Relaxed structures: BeO

Biaxial strain was applied to BeO in the (110) plane. Positive strain is tensile. The atoms and the rest of the lattice relaxed, so that the only stress is the imposed one.

BeO (P42/mnm), relaxed in r2SCAN+rVV10 (VASP):
{"group": "P4_2/mnm", "cell": {"a": 4.602, "c": 2.682}, "sites": [["Be", "4f", 0.1737, 0.1737, 0], ["O", "4g", 0.189, 0.811, 0]]}

BeO (P42/mnm), -2% biaxial strain in the (110) plane, relaxed in r2SCAN (VASP):
{"group": "Cmmm", "cell": {"a": 6.392, "b": 6.591, "c": 2.632}, "sites": [["Be", "4h", 0.1729, 0.5, 0.5], ["Be", "4i", 0, 0.1734, 0], ["O", "4g", 0.1885, 0, 0], ["O", "4j", 0, 0.3117, 0.5]]}

BeO (P42/mnm), -2% biaxial strain in the (110) plane, relaxed in PBEsol (Quantum ESPRESSO):
{"group": "Cmmm", "cell": {"a": 6.39, "b": 6.595, "c": 2.636}, "sites": [["Be", "4h", 0.1723, 0.5, 0.5], ["Be", "4i", 0, 0.1729, 0], ["O", "4g", 0.1883, 0, 0], ["O", "4j", 0, 0.3119, 0.5]]}

BeO (P42/mnm), -2% biaxial strain in the (110) plane, relaxed in r2SCAN+rVV10 (VASP):
{"group": "Cmmm", "cell": {"a": 6.377, "b": 6.578, "c": 2.629}, "sites": [["Be", "4h", 0.1729, 0.5, 0.5], ["Be", "4i", 0, 0.1734, 0], ["O", "4g", 0.1886, 0, 0], ["O", "4j", 0, 0.3116, 0.5]]}

BeO (P42/mnm), -1% biaxial strain in the (110) plane, relaxed in r2SCAN (VASP):
{"group": "Cmmm", "cell": {"a": 6.457, "b": 6.556, "c": 2.659}, "sites": [["Be", "4h", 0.1733, 0.5, 0.5], ["Be", "4i", 0, 0.1736, 0], ["O", "4g", 0.1887, 0, 0], ["O", "4j", 0, 0.3114, 0.5]]}

BeO (P42/mnm), -1% biaxial strain in the (110) plane, relaxed in PBEsol (Quantum ESPRESSO):
{"group": "Cmmm", "cell": {"a": 6.456, "b": 6.558, "c": 2.663}, "sites": [["Be", "4h", 0.1728, 0.5, 0.5], ["Be", "4i", 0, 0.1731, 0], ["O", "4g", 0.1885, 0, 0], ["O", "4j", 0, 0.3116, 0.5]]}

BeO (P42/mnm), -1% biaxial strain in the (110) plane, relaxed in r2SCAN+rVV10 (VASP):
{"group": "Cmmm", "cell": {"a": 6.442, "b": 6.542, "c": 2.656}, "sites": [["Be", "4h", 0.1733, 0.5, 0.5], ["Be", "4i", 0, 0.1736, 0], ["O", "4g", 0.1888, 0, 0], ["O", "4j", 0, 0.3113, 0.5]]}

BeO (P42/mnm), +1% biaxial strain in the (110) plane, relaxed in r2SCAN (VASP):
{"group": "Cmmm", "cell": {"a": 6.489, "b": 6.588, "c": 2.712}, "sites": [["Be", "4g", 0.1739, 0, 0], ["Be", "4j", 0, 0.3259, 0.5], ["O", "4h", 0.1892, 0.5, 0.5], ["O", "4i", 0, 0.1891, 0]]}

BeO (P42/mnm), +1% biaxial strain in the (110) plane, relaxed in PBEsol (Quantum ESPRESSO):
{"group": "Cmmm", "cell": {"a": 6.485, "b": 6.586, "c": 2.717}, "sites": [["Be", "4g", 0.1734, 0, 0], ["Be", "4j", 0, 0.3263, 0.5], ["O", "4h", 0.1891, 0.5, 0.5], ["O", "4i", 0, 0.189, 0]]}

BeO (P42/mnm), +1% biaxial strain in the (110) plane, relaxed in r2SCAN+rVV10 (VASP):
{"group": "Cmmm", "cell": {"a": 6.474, "b": 6.573, "c": 2.709}, "sites": [["Be", "4g", 0.1739, 0, 0], ["Be", "4j", 0, 0.3259, 0.5], ["O", "4h", 0.1894, 0.5, 0.5], ["O", "4i", 0, 0.1893, 0]]}

BeO (P42/mnm), +2% biaxial strain in the (110) plane, relaxed in r2SCAN (VASP):
{"group": "Cmmm", "cell": {"a": 6.457, "b": 6.653, "c": 2.739}, "sites": [["Be", "4g", 0.1741, 0, 0], ["Be", "4j", 0, 0.3256, 0.5], ["O", "4h", 0.1896, 0.5, 0.5], ["O", "4i", 0, 0.1893, 0]]}

BeO (P42/mnm), +2% biaxial strain in the (110) plane, relaxed in PBEsol (Quantum ESPRESSO):
{"group": "Cmmm", "cell": {"a": 6.45, "b": 6.651, "c": 2.744}, "sites": [["Be", "4g", 0.1736, 0, 0], ["Be", "4j", 0, 0.326, 0.5], ["O", "4h", 0.1895, 0.5, 0.5], ["O", "4i", 0, 0.1892, 0]]}

BeO (P42/mnm), +2% biaxial strain in the (110) plane, relaxed in r2SCAN+rVV10 (VASP):
{"group": "Cmmm", "cell": {"a": 6.441, "b": 6.638, "c": 2.736}, "sites": [["Be", "4g", 0.1741, 0, 0], ["Be", "4j", 0, 0.3256, 0.5], ["O", "4h", 0.1897, 0.5, 0.5], ["O", "4i", 0, 0.1894, 0]]}

BeO (P42/mnm), +2% biaxial strain in the (110) plane, other dimensions held, relaxed in r2SCAN (VASP):
{"group": "Cmmm", "cell": {"a": 6.522, "b": 6.653, "c": 2.739}, "sites": [["Be", "4g", 0.1741, 0, 0], ["Be", "4j", 0, 0.3257, 0.5], ["O", "4h", 0.1891, 0.5, 0.5], ["O", "4i", 0, 0.1889, 0]]}

BeO (P42/mnm), +2% biaxial strain in the (110) plane, other dimensions held, relaxed in PBEsol (Quantum ESPRESSO):
{"group": "Cmmm", "cell": {"a": 6.521, "b": 6.651, "c": 2.744}, "sites": [["Be", "4g", 0.1737, 0, 0], ["Be", "4j", 0, 0.3261, 0.5], ["O", "4h", 0.189, 0.5, 0.5], ["O", "4i", 0, 0.1888, 0]]}

BeO (P42/mnm), +2% biaxial strain in the (110) plane, other dimensions held, relaxed in r2SCAN+rVV10 (VASP):
{"group": "Cmmm", "cell": {"a": 6.507, "b": 6.638, "c": 2.736}, "sites": [["Be", "4g", 0.1741, 0, 0], ["Be", "4j", 0, 0.3257, 0.5], ["O", "4h", 0.1892, 0.5, 0.5], ["O", "4i", 0, 0.189, 0]]}
